Crystal record: V3Ta2NbC6 (P-3m1)

V3Ta2NbC6 was built from Ti3Ta2NbC6 (P-3m1; itself made from TiTaC2 by substitution) by replacing Ti by V.

r2SCAN: meta-GGA DFT (our DFT code), gave the structure
PBEsol: plane-wave DFT (our DFT code), relaxed for itself

Computing times, on virtual CPUs of a shared AMD EPYC server
Method | k-points | One run
r2SCAN (our DFT code) | 11×11×2 | 33 s on 1 CPU
PBEsol (our DFT code) | 11×11×2 | 24 s on 1 CPU
mBEEF (VASP) | 11×11×2 | not given
rSCAN (VASP) | 11×11×2 | not given
HSE06 (our DFT code) | 10×10×2 | 35 s on 4 CPUs
HSE12+SOC (our DFT code) | 10×10×2 | 2.5 min on 12 CPUs
One run is the wall time to compute the 12-atom cell from scratch, at fixed geometry with those k-points, plus any analysis of its bands, orbitals and charges, which differs between methods.

The formation energy's elemental references include diamond-cubic C. The resistivity is only the part that phonons cause in a perfect, ordered crystal, by the Boltzmann equation with harmonic phonons and no thermal expansion. In tests, half of 74 compounds measured 1.1 to 2 times r2SCAN's value, or 1.2 to 2.1 times PBEsol's, in part from their defects. A quarter measured more, carbides often several times as much, and a few about a third less than was computed. Spin-orbit coupling is left out, and can matter with Ta: in tests with Ta, W, Re, Ir and Pt, leaving it out put the resistivity 4 to 36% low. The mean over directions is the inverse of the mean conductivity, and is near a polycrystal's value.

The crystal is trigonal (P-3m1). Its primitive cell in POSCAR format:
V3Ta2NbC6
1.0
3.0669 0 0
-1.5334 2.656 0
0 0 14.8628
C V Nb Ta
6 3 1 2
Direct
0.3333 0.6667 0.4206
0.3333 0.6667 0.9114
0 0 0.7535
0 0 0.2465
0.6667 0.3333 0.0886
0.6667 0.3333 0.5794
0.3333 0.6667 0.1666
0 0 0.5
0.6667 0.3333 0.8334
0 0 0
0.3333 0.6667 0.6663
0.6667 0.3333 0.3337

Method | Formation energy (eV/atom) | Volume per atom (Å³) | Resistivity from phonons at 300 K (mean over directions), in μΩ cm | Bulk modulus (GPa)
r2SCAN | −0.623 | 10.09 | n/a | n/a
PBEsol | −0.564 | 9.90 | 34.1 | 324

It has no band gap in r2SCAN, and the states at the Fermi level are mainly V d. It has none in HSE06 or HSE12+SOC either.

At 0 K, PBEsol finds no imaginary vibration in a supercell of 600 atoms, though the machine-learned potential PET-OMAD-S finds it unstable, with imaginary vibration in a supercell of 48 atoms (down to 54i cm⁻¹).